Magnetic moments of Cs2CuCrF6 (I4/mmm)

The starting structure is that of Rb2LiVF6 (Fm-3m), with V replaced by Cr, Rb replaced by Cs, and Li replaced by Cu.

Method
VASP relaxed the atoms and the lattice in PBE+U, with PBE PAW potentials (F, Cr_pv, Cu, Cs_sv), a 520 eV cutoff, Gaussian smearing of 0.05 eV, U = 3.7 eV on Cr d and 4×4×3 k-points along the computed cell's own vectors. r2SCAN was run once at that geometry, with no U, from the same starting spins. Its potential for Cr has the 3p shell in the core. The spins are collinear and spin–orbit coupling is left out, so no moment has an orbital part. An atom's moment is the part within a sphere round it, so the atoms' moments needn't add up to the cell's. In a test, such moments on V to Ni lay typically 0.2 to 0.4 μB from measured ordered moments. In a test, a search of spin orders like the one below ended with antiparallel spins for three in four known antiferromagnets, and with parallel ones for seven in eight ferromagnets.

Computing times, on virtual CPUs of a shared Intel Xeon server
Method | k-points | Work | Runs | Total CPU time
PBE+U (VASP) | 4×4×3 | 1 cell of 20 atoms, relaxed | 15 | 6.8 h
r2SCAN (VASP) | 4×4×3 | 1 cell of 20 atoms, fixed geometry | 1 | 73 min
A total includes any relaxation, mostly from another method's geometry, and further runs for band edges, spin states, other properties or references, whose cells and meshes can differ.

A machine-learned potential finds that the relaxed structure, once disturbed, distorts and gains about 36 meV per atom or more. The PBE+U formation energy is against the pure elements, each relaxed by the same method but with no U on Cr. It includes the fitted corrections of Wang et al. (2021) that the Materials Project uses: −0.462 eV for each F and −1.999 eV for each Cr. In a test on known compounds, such values lay typically 0.05 eV per atom from measured enthalpies, and over 0.18 in one case of ten. It doesn't show whether the crystal is stable against other compounds.

Results
Net spin moment of the 20-atom cell: PBE+U gives 0.00 μB, r2SCAN gives 0.00 μB
Formation energy: PBE+U gives −2.718 eV/atom
Volume: PBE+U gives 18.24 Å³ per atom

In PBE+U the state given has antiparallel spins that cancel, and a gap at the computed k-points. Its spins started with sizes of 4 μB on Cr. The cell was doubled to hold this order. The crystal was first relaxed from a start with parallel spins, and two other patterns of signs were then tried at that geometry. The lower lay 2 meV per atom of Cr below the first state, so it was relaxed in its turn and is the one given. The first had parallel spins, with a net moment of 6.00 μB for this cell. So small a difference leaves the true order open. The relaxation kept the symmetry of the atoms and their starting spins. Any distortions of under 0.02 Å were then averaged out. The crystal started in the space group Fm-3m and ended in I4/mmm. That change may belong to this one state at 0 K, and need not be seen in a sample.

Structure
The crystal is tetragonal (I4/mmm). Its 20-atom cell in extended XYZ format, in Å:
20
Lattice="0 4.8244 -4.8244 0 -4.8244 -4.8244 -7.8388 0 0" pbc="T T T"
F -3.919 0 -2.88
F -2.027 0 0
F -3.919 0 -6.769
F -3.919 1.944 -4.824
F -3.919 -1.944 -4.824
F -5.812 0 0
F 0 0 -7.705
F -5.946 0 -4.824
F 0 0 -1.944
F 0 -2.88 -4.824
F 0 2.88 -4.824
F -1.893 0 -4.824
Cr 0 0 0
Cr -3.919 0 -4.824
Cu -3.919 0 0
Cu 0 0 -4.824
Cs -5.879 -2.412 -2.412
Cs -1.96 -2.412 -2.412
Cs -1.96 2.412 -2.412
Cs -5.879 2.412 -2.412

Spin moments in μB, in the same order of atoms:
PBE+U: 0.00 0.00 0.00 0.00 0.00 0.00 0.00 0.00 0.00 0.00 0.00 0.00 2.93 −2.93 0.01 −0.01 0.00 0.00 0.00 0.00
r2SCAN: −0.01 0.01 −0.01 −0.01 −0.01 0.01 0.01 −0.01 0.01 0.01 0.01 −0.01 2.88 −2.88 0.01 −0.01 0.00 0.00 0.00 0.00